HfCoSiGe (Pm)

This crystal was modelled from HfTiSiGe (Pm; itself made from TiSi by substitution) by replacing Ti by Co.

How was it computed?
Structure relaxed by PBEsol in a DFT program. Relaxed separately: the machine-learned potential MACE-MPA-0.

Computing times, on virtual CPUs of a shared Intel Xeon (Granite Rapids) server
Method | k-points | One run
PBEsol | 8×11×6 | 2.4 min on 6 CPUs
r2SCAN | 8×11×6 | 5.4 min on 2 CPUs
MACE-MPA-0 | n/a | under 1 s on 1 CPU
One run is the wall time to compute the 8-atom cell from scratch, at fixed geometry with those k-points, plus any analysis of its bands, orbitals and charges, which differs between methods.

An atom moved by 0.9 Å as the cell relaxed, so its bonds may not be those that it was built with. The cell's proportions changed by 53% as it relaxed. A machine-learned potential finds that this structure, once disturbed, distorts and gains at least 51 meV per atom. The density of states is a broadened average over interpolated bands, and can be 20% or more from the value at the Fermi level itself. The properties listed below are for a state with no moment on Co.

What does the calculation predict?
Property | PBEsol | MACE-MPA-0
Formation energy (eV/atom) | −0.431 | −0.381
Volume per atom (Å³) | 14.98 | 15.82
Bulk modulus (GPa) | n/a | 102
Density of states at E_F (states/eV per atom) | 0.51 | n/a

It has no band gap in PBEsol, and the states at the Fermi level are mainly Co d and Hf d.

What is known of its stability?
At 0 K, MACE-MPA-0 finds no imaginary vibration in a supercell of 32 atoms.

Where are the atoms?
{"space_group": "Pm (No. 6)", "abc_angstrom": [5.552, 3.696, 5.853], "angles": [90, 93.66, 90], "sites": [["Si", "1b", 0.7098, 0.5, 0.1917], ["Si", "1a", 0.9313, 0, 0.7935], ["Co", "1a", 0.8766, 0, 0.3822], ["Co", "1a", 0.5959, 0, 0], ["Ge", "1b", 0.1057, 0.5, 0.561], ["Ge", "1a", 0.4063, 0, 0.3555], ["Hf", "1b", 0.5942, 0.5, 0.6705], ["Hf", "1b", 0.1862, 0.5, 0.0456]]}